Relaxed structures: PbO

A uniaxial stress strained PbO along [110]. Positive strain is tensile. The atoms and the rest of the lattice relaxed, so that the only stress is the imposed one.

PbO (P4/nmm), -2% uniaxial strain along [110], relaxed in r2SCAN+rVV10 (our DFT code):
{"group": "Cmme", "cell": {"a": 5.514, "b": 5.624, "c": 5.096}, "sites": [["O", "4a", 0.25, 0, 0], ["Pb", "4g", 0, 0.25, 0.7645]]}

PbO (P4/nmm), -2% uniaxial strain along [110], relaxed in rVV10 (our DFT code):
{"group": "Cmme", "cell": {"a": 5.656, "b": 5.769, "c": 5.073}, "sites": [["O", "4a", 0.25, 0, 0], ["Pb", "4g", 0, 0.25, 0.7613]]}

PbO (P4/nmm), -2% uniaxial strain along [110], relaxed in LDA (CP2K):
{"group": "Cmme", "cell": {"a": 5.44, "b": 5.553, "c": 4.947}, "sites": [["O", "4a", 0.25, 0, 0], ["Pb", "4g", 0, 0.25, 0.7623]]}

PbO (P4/nmm), -1% uniaxial strain along [110], relaxed in r2SCAN+rVV10 (our DFT code):
{"group": "Cmme", "cell": {"a": 5.571, "b": 5.625, "c": 5.053}, "sites": [["O", "4a", 0.25, 0, 0], ["Pb", "4g", 0, 0.25, 0.764]]}

PbO (P4/nmm), -1% uniaxial strain along [110], relaxed in rVV10 (our DFT code):
{"group": "Cmme", "cell": {"a": 5.713, "b": 5.769, "c": 5.032}, "sites": [["O", "4a", 0.25, 0, 0], ["Pb", "4g", 0, 0.25, 0.761]]}

PbO (P4/nmm), -1% uniaxial strain along [110], relaxed in LDA (CP2K):
{"group": "Cmme", "cell": {"a": 5.495, "b": 5.552, "c": 4.913}, "sites": [["O", "4a", 0.25, 0, 0], ["Pb", "4g", 0, 0.25, 0.7621]]}

PbO (P4/nmm), +1% uniaxial strain along [110], relaxed in r2SCAN+rVV10 (our DFT code):
{"group": "Cmme", "cell": {"a": 5.629, "b": 5.683, "c": 4.969}, "sites": [["O", "4a", 0.25, 0, 0], ["Pb", "4g", 0, 0.25, 0.2367]]}

PbO (P4/nmm), +1% uniaxial strain along [110], relaxed in rVV10 (our DFT code):
{"group": "Cmme", "cell": {"a": 5.774, "b": 5.829, "c": 4.95}, "sites": [["O", "4a", 0.25, 0, 0], ["Pb", "4g", 0, 0.25, 0.2395]]}

PbO (P4/nmm), +1% uniaxial strain along [110], relaxed in LDA (CP2K):
{"group": "Cmme", "cell": {"a": 5.551, "b": 5.606, "c": 4.847}, "sites": [["O", "4a", 0.25, 0, 0], ["Pb", "4g", 0, 0.25, 0.2382]]}

PbO (P4/nmm), +2% uniaxial strain along [110], relaxed in r2SCAN+rVV10 (our DFT code):
{"group": "Cmme", "cell": {"a": 5.632, "b": 5.74, "c": 4.927}, "sites": [["O", "4a", 0.25, 0, 0], ["Pb", "4g", 0, 0.25, 0.237]]}

PbO (P4/nmm), +2% uniaxial strain along [110], relaxed in rVV10 (our DFT code):
{"group": "Cmme", "cell": {"a": 5.779, "b": 5.887, "c": 4.907}, "sites": [["O", "4a", 0.25, 0, 0], ["Pb", "4g", 0, 0.25, 0.2398]]}

PbO (P4/nmm), +2% uniaxial strain along [110], relaxed in LDA (CP2K):
{"group": "Cmme", "cell": {"a": 5.553, "b": 5.662, "c": 4.812}, "sites": [["O", "4a", 0.25, 0, 0], ["Pb", "4g", 0, 0.25, 0.2383]]}

PbO (P4/nmm), +2% uniaxial strain along [110], other dimensions held, relaxed in r2SCAN+rVV10 (our DFT code):
{"group": "Cmme", "cell": {"a": 5.627, "b": 5.74, "c": 5.009}, "sites": [["O", "4a", 0.25, 0, 0], ["Pb", "4g", 0, 0.25, 0.2337]]}

PbO (P4/nmm), +2% uniaxial strain along [110], other dimensions held, relaxed in rVV10 (our DFT code):
{"group": "Cmme", "cell": {"a": 5.771, "b": 5.887, "c": 4.991}, "sites": [["O", "4a", 0.25, 0, 0], ["Pb", "4g", 0, 0.25, 0.2364]]}

PbO (P4/nmm), +2% uniaxial strain along [110], other dimensions held, relaxed in LDA (CP2K):
{"group": "Cmme", "cell": {"a": 5.551, "b": 5.662, "c": 4.881}, "sites": [["O", "4a", 0.25, 0, 0], ["Pb", "4g", 0, 0.25, 0.2355]]}
